Relaxed structures: CuNiSeTe

Films of CuNiSeTe with (11-20) faces were cut to different thicknesses. Each has the bulk's composition, and bare surfaces. The in-plane lattice was held at the bulk's, and all atoms relaxed.

The (11-20) surface of CuNiSeTe (R3m), 3.7 Å film, relaxed in PBEsol (VASP):
8
Lattice="6.2843 0 0 -2.1199 5.9559 0 0 0 14.8251" pbc="T T F"
Se 0.859 1.636 6.144
Te 3.629 3.862 6.27
Ni -0.769 2.802 7.364
Cu 1.468 3.611 7.359
Cu 2.528 0.634 7.466
Ni -1.829 5.78 7.461
Te 4.689 0.885 8.555
Se -0.201 4.614 8.681

The (11-20) surface of CuNiSeTe (R3m), 5.5 Å film, relaxed in PBEsol (VASP):
12
Lattice="6.2843 0 0 -2.1199 5.9559 0 0 0 16.6503" pbc="T T F"
Se 0.925 1.465 6.61
Te 3.244 4.43 6.584
Cu 0.874 5.951 6.568
Ni -0.879 3.029 6.824
Ni 0.074 0.016 8.325
Te 4.284 1.416 8.325
Cu 1.925 2.932 8.325
Se -0.11 4.599 8.325
Ni -0.879 3.029 9.826
Se 0.925 1.465 10.04
Te 3.244 4.43 10.066
Cu 0.874 5.951 10.082

The (11-20) surface of CuNiSeTe (R3m), 7.3 Å film, relaxed in PBEsol (VASP):
16
Lattice="6.2843 0 0 -2.1199 5.9559 0 0 0 18.4754" pbc="T T F"
Se 0.323 1.554 5.782
Te 3.684 4.531 6.332
Cu 1.828 2.755 7.016
Ni -0.691 3.098 7.095
Ni -0.024 0.522 7.919
Te 3.851 1.571 8.02
Cu 1.87 4.987 8.089
Se -0.468 4.804 8.628
Se 0.592 1.826 9.848
Cu 2.93 2.009 10.386
Te 2.791 4.549 10.456
Ni -1.084 3.5 10.557
Ni 0.369 0.12 11.381
Cu 0.768 5.733 11.459
Te 4.744 1.553 12.143
Se -0.737 4.532 12.693
